Relaxed structures: Au3Ag7Zn

One point defect at a time was put into Au3Ag7Zn: Zn-on-Ag antisite (next to 9 Ag and 3 Au); Ag vacancy (next to 7 Ag, 2 Au and 2 Zn); Au interstitial. The perfect cell has 33 atoms. Its lattice was held, and the atoms relaxed.

Au3Ag7Zn (P3), relaxed in r2SCAN:
{"group": "P3", "cell": {"a": 5.757, "c": 6.888}, "sites": [["Ag", "1a", 0, 0, 0.0003], ["Ag", "3d", 0.0004, 0.5001, 0.9956], ["Ag", "3d", 0.3379, 0.1692, 0.6624], ["Au", "3d", 0.1677, 0.3356, 0.3343], ["Zn", "1b", "1/3", "2/3", 0.6507]]}

Au3Ag7Zn (P3), relaxed in PBEsol:
{"group": "P3", "cell": {"a": 5.688, "c": 6.83}, "sites": [["Ag", "1a", 0, 0, 0.0012], ["Ag", "3d", 0.3378, 0.1687, 0.3383], ["Ag", "3d", 0.5, 0.4999, 0.0038], ["Au", "3d", 0.1676, 0.8322, 0.6663], ["Zn", "1b", "1/3", "2/3", 0.3458]]}

A neutral Zn-on-Ag antisite (next to 9 Ag and 3 Au) in Au3Ag7Zn (P3), 33-atom cell, relaxed in r2SCAN:
{"group": "R3", "cell": {"a": 9.972, "c": 20.664}, "sites": [["Ag", "3a", 0, 0, 0.3339], ["Ag", "3a", 0, 0, 0.9997], ["Ag", "9b", 0.0005, 0.8345, 0.7774], ["Ag", "9b", 0.0011, 0.831, 0.4467], ["Ag", "9b", 0.002, 0.501, 0.3345], ["Ag", "9b", 0.1648, 0.6683, 0.7792], ["Ag", "9b", 0.1666, 0.3333, 0.0016], ["Ag", "9b", 0.1675, 0.3353, 0.3353], ["Au", "9b", 0.0014, 0.1684, 0.2222], ["Au", "9b", 0.1655, 0.4985, 0.5548], ["Au", "9b", 0.167, 0.001, 0.5569], ["Zn", "3a", 0, 0, 0.6619], ["Zn", "9b", 0, 0.3348, 0.7837]]}

A neutral Zn-on-Ag antisite (next to 9 Ag and 3 Au) in Au3Ag7Zn (P3), 33-atom cell, relaxed in PBEsol:
{"group": "R3", "cell": {"a": 9.853, "c": 20.49}, "sites": [["Ag", "3a", 0, 0, 0.0002], ["Ag", "3a", 0, 0, 0.3342], ["Ag", "9b", 0.0005, 0.8341, 0.7779], ["Ag", "9b", 0.001, 0.8311, 0.4468], ["Ag", "9b", 0.002, 0.5012, 0.3343], ["Ag", "9b", 0.1649, 0.6682, 0.7795], ["Ag", "9b", 0.1664, 0.8331, 0.0013], ["Ag", "9b", 0.1676, 0.8322, 0.3351], ["Au", "9b", 0.0014, 0.1684, 0.2224], ["Au", "9b", 0.1656, 0.4985, 0.555], ["Au", "9b", 0.167, 0.001, 0.5569], ["Zn", "3a", 0, 0, 0.6635], ["Zn", "9b", 0.0001, 0.3346, 0.7823]]}

A neutral Ag vacancy (next to 7 Ag, 2 Au and 2 Zn) in Au3Ag7Zn (P3), 33-atom cell, relaxed in r2SCAN:
32
Lattice="-2.8786 -4.9859 6.888 5.7573 0 6.888 -2.8786 4.9859 6.888" pbc="T T T"
Au -1.466 -0.846 4.578
Au 1.445 -0.843 4.585
Au 0.017 1.663 4.578
Ag -1.428 -2.505 6.918
Ag -2.885 -0.002 6.934
Ag -0.001 -0.025 6.893
Ag 2.883 -0.006 6.912
Ag -1.424 2.493 6.917
Ag 1.44 2.484 6.918
Ag 1.456 -2.524 6.99
Ag -1.358 -4.164 9.214
Ag 0.033 -1.734 9.236
Ag -1.469 0.832 9.227
Ag 1.459 0.839 9.217
Ag 4.311 0.86 9.206
Ag -2.879 3.309 9.202
Zn -2.872 -1.667 9.296
Zn 2.871 -1.671 9.281
Zn 0.023 3.33 9.293
Au 2.805 -3.318 11.415
Au 1.412 4.214 11.418
Au -4.321 -0.833 11.452
Au -1.449 -0.841 11.485
Au 1.443 -0.826 11.479
Au -0.004 1.689 11.485
Ag 1.437 -2.484 13.802
Ag -5.743 0.011 13.752
Ag -0.019 0.017 13.803
Ag 1.447 2.503 13.792
Ag -2.843 -0.01 13.86
Ag -0.033 -1.649 16.091
Ag 1.411 0.862 16.097

A neutral Ag vacancy (next to 7 Ag, 2 Au and 2 Zn) in Au3Ag7Zn (P3), 33-atom cell, relaxed in PBEsol:
32
Lattice="-2.8442 -4.9263 6.83 5.6884 0 6.83 -2.8442 4.9263 6.83" pbc="T T T"
Au -1.449 -0.831 4.545
Au 0.016 1.643 4.543
Au 1.425 -0.832 4.551
Ag -0.002 -0.022 6.844
Ag 2.848 -0.004 6.848
Ag -1.414 -2.473 6.857
Ag 1.432 -2.491 6.917
Ag -2.852 0.003 6.872
Ag -1.409 2.463 6.856
Ag 1.425 2.453 6.856
Ag -1.344 -4.115 9.139
Ag 1.441 0.828 9.145
Ag 4.26 0.846 9.13
Ag -2.844 3.27 9.13
Ag 0.033 -1.71 9.16
Zn 2.837 -1.655 9.183
Zn -2.835 -1.647 9.195
Ag -1.448 0.824 9.153
Zn 0.023 3.292 9.194
Au 2.781 -3.279 11.327
Au 1.399 4.155 11.329
Au -4.267 -0.824 11.362
Au -1.428 -0.832 11.392
Au 1.425 -0.814 11.388
Au -0.005 1.667 11.393
Ag -5.676 0.01 13.645
Ag 1.416 -2.456 13.68
Ag -2.814 -0.006 13.731
Ag -0.021 0.018 13.698
Ag 1.43 2.473 13.675
Ag -0.028 -1.632 15.96
Ag 1.397 0.848 15.967

A neutral Au interstitial in Au3Ag7Zn (P3), 33-atom cell, relaxed in r2SCAN:
34
Lattice="-2.8786 -4.9859 6.888 5.7573 0 6.888 -2.8786 4.9859 6.888" pbc="T T T"
Au -1.445 -0.79 4.514
Au 1.426 -0.821 4.505
Au -0.046 1.728 4.527
Ag 1.436 -2.461 6.827
Ag -1.425 -2.443 6.824
Ag 0.007 0.065 6.815
Ag -1.46 2.554 6.847
Ag 2.874 0.017 6.902
Ag -1.445 -4.111 9.109
Au 0.01 -1.615 9.102
Ag -1.453 0.916 9.138
Ag -2.902 3.345 9.137
Zn -2.846 -1.61 9.211
Zn 2.852 -1.621 9.209
Ag 1.457 0.908 9.175
Ag 4.291 0.885 9.165
Zn -0.008 3.37 9.212
Au 2.937 -3.266 11.395
Au -4.31 -0.79 11.402
Au 1.479 -0.754 11.421
Au -1.475 -0.745 11.4
Au -0.012 1.723 11.416
Au 1.442 4.157 11.415
Ag 0.003 -3.273 11.482
Ag 2.867 -4.935 13.703
Ag -2.887 0.05 13.714
Ag 0.004 0.036 13.708
Ag 2.893 0.065 13.727
Ag 1.431 2.527 13.742
Ag -1.468 -2.421 13.795
Ag 1.483 -2.426 13.798
Ag -1.439 0.859 16.003
Ag 1.474 0.872 16.024
Ag 0.011 -1.644 16.057

A neutral Au interstitial in Au3Ag7Zn (P3), 33-atom cell, relaxed in PBEsol:
34
Lattice="-2.8442 -4.9263 6.83 5.6884 0 6.83 -2.8442 4.9263 6.83" pbc="T T T"
Au -1.427 -0.779 4.481
Au 1.408 -0.813 4.472
Au -0.045 1.706 4.492
Ag -1.407 -2.413 6.765
Ag 1.417 -2.433 6.767
Ag 2.838 0.019 6.837
Ag 0.007 0.063 6.768
Ag -1.442 2.522 6.786
Ag -1.429 -4.059 9.039
Au 0.01 -1.594 9.034
Zn -2.82 -1.589 9.112
Zn 2.827 -1.602 9.11
Ag -1.435 0.904 9.066
Ag 1.44 0.897 9.098
Ag 4.239 0.874 9.091
Ag -2.867 3.306 9.064
Zn -0.008 3.331 9.113
Au 2.897 -3.228 11.304
Au -4.261 -0.779 11.312
Au -1.456 -0.736 11.308
Au 1.461 -0.744 11.326
Au -0.008 1.699 11.322
Au 1.427 4.108 11.322
Ag 0.002 -3.236 11.378
Ag 2.832 -4.877 13.599
Ag 0.004 0.036 13.602
Ag -2.854 0.053 13.597
Ag 2.859 0.063 13.611
Ag 1.417 2.495 13.622
Ag -1.446 -2.393 13.67
Ag 1.459 -2.402 13.672
Ag 0.011 -1.623 15.924
Ag -1.422 0.851 15.873
Ag 1.456 0.862 15.895
